Relaxed structures: Al2PSb

A uniaxial stress strained Al2PSb along [100]. Positive strain is tensile. Indices refer to the conventional cell of the ordered crystal (P-4m2). The atoms and the rest of the lattice relaxed, so that the only stress is the imposed one.

Al2PSb (P-4m2), -2.4% uniaxial strain along [100], relaxed in PBE (GPAW):
{"group": "Pmm2", "cell": {"a": 4.039, "b": 4.142, "c": 5.935}, "sites": [["Al", "1b", 0, 0.5, 0.2206], ["Al", "1c", 0.5, 0, 0.7758], ["P", "1a", 0, 0, 0.0016], ["Sb", "1d", 0.5, 0.5, 0.5019]]}

Al2PSb (P-4m2), -1.2% uniaxial strain along [100], relaxed in PBE (GPAW):
{"group": "Pmm2", "cell": {"a": 4.088, "b": 4.14, "c": 5.904}, "sites": [["Al", "1b", 0, 0.5, 0.2214], ["Al", "1c", 0.5, 0, 0.7768], ["P", "1a", 0, 0, 0.0008], ["Sb", "1d", 0.5, 0.5, 0.501]]}

Al2PSb (P-4m2), +1.2% uniaxial strain along [100], relaxed in PBE (GPAW):
{"group": "Pmm2", "cell": {"a": 4.137, "b": 4.188, "c": 5.839}, "sites": [["Al", "1b", 0, 0.5, 0.2213], ["Al", "1c", 0.5, 0, 0.777], ["P", "1a", 0, 0, 0.0008], ["Sb", "1d", 0.5, 0.5, 0.501]]}

Al2PSb (P-4m2), +2.4% uniaxial strain along [100], relaxed in PBE (GPAW):
{"group": "Pmm2", "cell": {"a": 4.136, "b": 4.237, "c": 5.806}, "sites": [["Al", "1b", 0, 0.5, 0.2203], ["Al", "1c", 0.5, 0, 0.7763], ["P", "1a", 0, 0, 0.0015], ["Sb", "1d", 0.5, 0.5, 0.5019]]}

Al2PSb (P-4m2), +2.4% uniaxial strain along [100], other dimensions held, relaxed in PBE (GPAW):
{"group": "Pmm2", "cell": {"a": 4.138, "b": 4.237, "c": 5.872}, "sites": [["Al", "1b", 0, 0.5, 0.2209], ["Al", "1c", 0.5, 0, 0.776], ["P", "1a", 0, 0, 0.0013], ["Sb", "1d", 0.5, 0.5, 0.5018]]}
